Relaxed structures: GeSiC2

In GeSiC2, every Ge atom was replaced by Ti, Zr or Sn. Each began in the structure of GeSiC2, and the atoms and the lattice relaxed within its symmetry.

GeSiC2 (P-6m2), unstable to distortion according to a learned potential, relaxed in rev-vdW-DF2 (Quantum ESPRESSO):
{"group": "P-6m2", "cell": {"a": 3.167, "c": 7.081}, "sites": [["C", "1c", "1/3", "2/3", 0], ["C", "1f", "2/3", "1/3", 0.5], ["Ge", "1b", 0, 0, 0.5], ["Si", "1a", 0, 0, 0]]}

SnSiC2 (P-6m2), held on the lattice of GeSiC2, relaxed in rev-vdW-DF2 (Quantum ESPRESSO):
{"group": "P-6m2", "cell": {"a": 3.167, "c": 7.08}, "sites": [["C", "1c", "1/3", "2/3", 0], ["C", "1f", "2/3", "1/3", 0.5], ["Si", "1a", 0, 0, 0], ["Sn", "1b", 0, 0, 0.5]]}
